Relaxed structures: Fe3PtPdNi7

Shear strain was applied to Fe3PtPdNi7 between [010] and [001]. The strain is the decrease of the right angle between them, in hundredths of a radian. Indices refer to the conventional cell of the ordered crystal (Pmmm). On the tetragonal axes of the simpler crystal in which Fe and Ni aren't told apart, [001] is of the type <001> and [010] is of the type <100>. Only the atoms relaxed in the strained cells.

Fe3PtPdNi7 (Pmmm), +1.8% shear strain between [010] and [001], spin-polarized, relaxed in r2SCAN (VASP):
{"group": "P2/m", "cell": {"a": 3.674, "b": 3.662, "c": 10.496, "beta": 91.03}, "sites": [["Fe", "1a", 0, 0, 0], ["Fe", "2m", 0.0003, 0, 0.3166], ["Ni", "1e", 0.5, 0.5, 0], ["Ni", "2m", 0.4996, 0, 0.8411], ["Ni", "2n", 0.0006, 0.5, 0.1588], ["Ni", "2n", 0.4991, 0.5, 0.6811], ["Pd", "1g", 0.5, 0, 0.5], ["Pt", "1f", 0, 0.5, 0.5]]}

Fe3PtPdNi7 (Pmmm), +1.8% shear strain between [010] and [001], spin-polarized, relaxed in PBEsol (VASP):
{"group": "P2/m", "cell": {"a": 3.637, "b": 3.63, "c": 10.421, "beta": 91.03}, "sites": [["Fe", "1a", 0, 0, 0], ["Fe", "2m", 0.0003, 0, 0.3164], ["Ni", "1e", 0.5, 0.5, 0], ["Ni", "2m", 0.4997, 0, 0.8412], ["Ni", "2n", 0.0004, 0.5, 0.1588], ["Ni", "2n", 0.4994, 0.5, 0.6812], ["Pd", "1g", 0.5, 0, 0.5], ["Pt", "1f", 0, 0.5, 0.5]]}

Fe3PtPdNi7 (Pmmm), +3.6% shear strain between [010] and [001], spin-polarized, relaxed in r2SCAN (VASP):
{"group": "P2/m", "cell": {"a": 3.675, "b": 3.662, "c": 10.497, "beta": 92.06}, "sites": [["Fe", "1a", 0, 0, 0], ["Fe", "2m", 0.0006, 0, 0.3165], ["Ni", "1e", 0.5, 0.5, 0], ["Ni", "2m", 0.4993, 0, 0.8411], ["Ni", "2n", 0.001, 0.5, 0.1588], ["Ni", "2n", 0.4982, 0.5, 0.6812], ["Pd", "1g", 0.5, 0, 0.5], ["Pt", "1f", 0, 0.5, 0.5]]}

Fe3PtPdNi7 (Pmmm), +3.6% shear strain between [010] and [001], spin-polarized, relaxed in PBEsol (VASP):
{"group": "P2/m", "cell": {"a": 3.637, "b": 3.63, "c": 10.422, "beta": 92.06}, "sites": [["Fe", "1a", 0, 0, 0], ["Fe", "2m", 0.0006, 0, 0.3164], ["Ni", "1e", 0.5, 0.5, 0], ["Ni", "2m", 0.4994, 0, 0.8412], ["Ni", "2n", 0.0008, 0.5, 0.1587], ["Ni", "2n", 0.4987, 0.5, 0.6813], ["Pd", "1g", 0.5, 0, 0.5], ["Pt", "1f", 0, 0.5, 0.5]]}

Fe3PtPdNi7 (Pmmm), +5.4% shear strain between [010] and [001], spin-polarized, relaxed in r2SCAN (VASP):
{"group": "P2/m", "cell": {"a": 3.676, "b": 3.662, "c": 10.499, "beta": 93.09}, "sites": [["Fe", "1a", 0, 0, 0], ["Fe", "2m", 0.001, 0, 0.3165], ["Ni", "1e", 0.5, 0.5, 0], ["Ni", "2m", 0.499, 0, 0.8412], ["Ni", "2n", 0.0015, 0.5, 0.1587], ["Ni", "2n", 0.4974, 0.5, 0.6814], ["Pd", "1g", 0.5, 0, 0.5], ["Pt", "1f", 0, 0.5, 0.5]]}

Fe3PtPdNi7 (Pmmm), +5.4% shear strain between [010] and [001], spin-polarized, relaxed in PBEsol (VASP):
{"group": "P2/m", "cell": {"a": 3.638, "b": 3.63, "c": 10.424, "beta": 93.09}, "sites": [["Fe", "1a", 0, 0, 0], ["Fe", "2m", 0.001, 0, 0.3164], ["Ni", "1e", 0.5, 0.5, 0], ["Ni", "2m", 0.499, 0, 0.8413], ["Ni", "2n", 0.0012, 0.5, 0.1587], ["Ni", "2n", 0.4979, 0.5, 0.6815], ["Pd", "1g", 0.5, 0, 0.5], ["Pt", "1f", 0, 0.5, 0.5]]}
